ScGa4AlSb6 (P3m1)

This crystal was derived from InGa4AlP6 (P3m1; itself made from GaP by substitution) by replacing In by Sc, then replacing P by Sb.

Method
r2SCAN: meta-GGA DFT (our DFT code), gave the structure
HSE06: hybrid DFT (our DFT code), at the r2SCAN geometry
PBEsol: plane-wave DFT (our DFT code), relaxed for itself

Computing times, on virtual CPUs of a shared AMD EPYC server
Method | k-points | One run
r2SCAN (our DFT code) | 7×7×1 | 62 s on 1 CPU
PBEsol (our DFT code) | 7×7×1 | 34 s on 1 CPU
r2SCAN+rVV10+SOC (our DFT code) | 7×7×1 | 43 s on 4 CPUs
OFR2 (VASP) | 7×7×1 | not given
DD-RSH-CAM (VASP) | 4×4×1 | not given
HSE06 (our DFT code) | 4×4×1 | 46 s on 2 CPUs
One run is the wall time to compute the 12-atom cell from scratch, at fixed geometry with those k-points, plus any analysis of its bands, orbitals and charges, which differs between methods. One run of DD-RSH-CAM (VASP) leaves out the run for its permittivity.

A machine-learned potential finds that this structure, once disturbed, distorts and gains at least 18 meV per atom. Spin-orbit coupling is left out of the properties listed below, though the crystal holds Sb.

Structure
data_ScGa4AlSb6
_symmetry_space_group_name_H-M 'P3m1'
_symmetry_Int_Tables_number 156
_cell_length_a 4.366
_cell_length_b 4.366
_cell_length_c 21.833
_cell_angle_alpha 90
_cell_angle_beta 90
_cell_angle_gamma 120
loop_
_atom_site_label
_atom_site_fract_x
_atom_site_fract_y
_atom_site_fract_z
Al1 0.6667 0.3333 0.8241
Sb1 0 0 0.1353
Sb2 0.3333 0.6667 0.2987
Sb3 0.6667 0.3333 0.4602
Sb4 0 0 0.6219
Sb5 0.3333 0.6667 0.7838
Sb6 0.6667 0.3333 0.9462
Ga1 0.3333 0.6667 0.1771
Ga2 0.6667 0.3333 0.3383
Ga3 0 0 0.5001
Ga4 0.3333 0.6667 0.6618
Sc1 0 0 0.0023

Properties
Property | r2SCAN | HSE06 | PBEsol
Band gap (eV) | 0.61 | 0.93 | 0.34
Formation energy (eV/atom) | −0.285 | n/a | −0.145
Volume per atom (Å³) | 30.03 | n/a | 29.60
Harmonic-mean electron mass (m_e) | 0.450 | n/a | n/a
Harmonic-mean hole mass (m_e) | 0.17 | n/a | 0.14

In r2SCAN the valence edge is mainly Sb p.

Stability
At 0 K, r2SCAN finds a vibration that is very soft or unstable.